Relaxed structures: Sr4PSbI2

In Sr4PSbI2, a fraction x of the I atoms was replaced by Cl. Every composition used one cell of 8 atoms with 2 of these sites, and the atoms and the lattice relaxed.

Sr4PSbI2 (P2/m), relaxed in PBEsol (VASP):
{"group": "P2/m", "cell": {"a": 8.042, "b": 4.624, "c": 8.191, "beta": 109.11}, "sites": [["I", "1f", 0, 0.5, 0.5], ["I", "1g", 0.5, 0, 0.5], ["P", "1e", 0.5, 0.5, 0], ["Sb", "1a", 0, 0, 0], ["Sr", "2m", 0.2785, 0, 0.7987], ["Sr", "2n", 0.2508, 0.5, 0.2067]]}

Sr4PSbI2 (P2/m), relaxed in TM (VASP):
{"group": "P2/m", "cell": {"a": 8.078, "b": 4.644, "c": 8.221, "beta": 109.11}, "sites": [["I", "1f", 0, 0.5, 0.5], ["I", "1g", 0.5, 0, 0.5], ["P", "1e", 0.5, 0.5, 0], ["Sb", "1a", 0, 0, 0], ["Sr", "2m", 0.2785, 0, 0.7988], ["Sr", "2n", 0.2504, 0.5, 0.2065]]}

Sr4PSbICl (P2/m), relaxed in PBEsol (VASP):
{"group": "P2/m", "cell": {"a": 7.976, "b": 4.589, "c": 8.001, "beta": 110.37}, "sites": [["Cl", "1e", 0.5, 0.5, 0], ["I", "1g", 0.5, 0, 0.5], ["P", "1f", 0, 0.5, 0.5], ["Sb", "1a", 0, 0, 0], ["Sr", "2m", 0.2147, 0, 0.7337], ["Sr", "2n", 0.2111, 0.5, 0.2525]]}

Sr4PSbICl (P2/m), relaxed in r2SCAN (VASP):
{"group": "P2/m", "cell": {"a": 8.102, "b": 4.649, "c": 8.105, "beta": 110.35}, "sites": [["Cl", "1e", 0.5, 0.5, 0], ["I", "1g", 0.5, 0, 0.5], ["P", "1f", 0, 0.5, 0.5], ["Sb", "1a", 0, 0, 0], ["Sr", "2m", 0.2128, 0, 0.7332], ["Sr", "2n", 0.2084, 0.5, 0.252]]}

Sr4PSbICl (P2/m), relaxed in TM (VASP):
{"group": "P2/m", "cell": {"a": 7.981, "b": 4.612, "c": 8.032, "beta": 110.25}, "sites": [["Cl", "1e", 0.5, 0.5, 0], ["I", "1g", 0.5, 0, 0.5], ["P", "1f", 0, 0.5, 0.5], ["Sb", "1a", 0, 0, 0], ["Sr", "2m", 0.2147, 0, 0.7334], ["Sr", "2n", 0.2116, 0.5, 0.2512]]}

Sr4PSbCl2 (P2/m), relaxed in PBEsol (VASP):
{"group": "P2/m", "cell": {"a": 7.496, "b": 4.525, "c": 7.893, "beta": 110.73}, "sites": [["Cl", "1e", 0.5, 0.5, 0], ["Cl", "1g", 0.5, 0, 0.5], ["P", "1f", 0, 0.5, 0.5], ["Sb", "1a", 0, 0, 0], ["Sr", "2m", 0.2279, 0, 0.7316], ["Sr", "2n", 0.2323, 0.5, 0.2602]]}

Sr4PSbCl2 (P2/m), relaxed in r2SCAN (VASP):
{"group": "P2/m", "cell": {"a": 7.601, "b": 4.585, "c": 7.993, "beta": 110.72}, "sites": [["Cl", "1e", 0.5, 0.5, 0], ["Cl", "1g", 0.5, 0, 0.5], ["P", "1f", 0, 0.5, 0.5], ["Sb", "1a", 0, 0, 0], ["Sr", "2m", 0.2259, 0, 0.7311], ["Sr", "2n", 0.2297, 0.5, 0.2593]]}

Sr4PSbCl2 (P2/m), relaxed in TM (VASP):
{"group": "P2/m", "cell": {"a": 7.464, "b": 4.557, "c": 7.942, "beta": 110.87}, "sites": [["Cl", "1e", 0.5, 0.5, 0], ["Cl", "1g", 0.5, 0, 0.5], ["P", "1f", 0, 0.5, 0.5], ["Sb", "1a", 0, 0, 0], ["Sr", "2m", 0.2293, 0, 0.7319], ["Sr", "2n", 0.2334, 0.5, 0.2598]]}
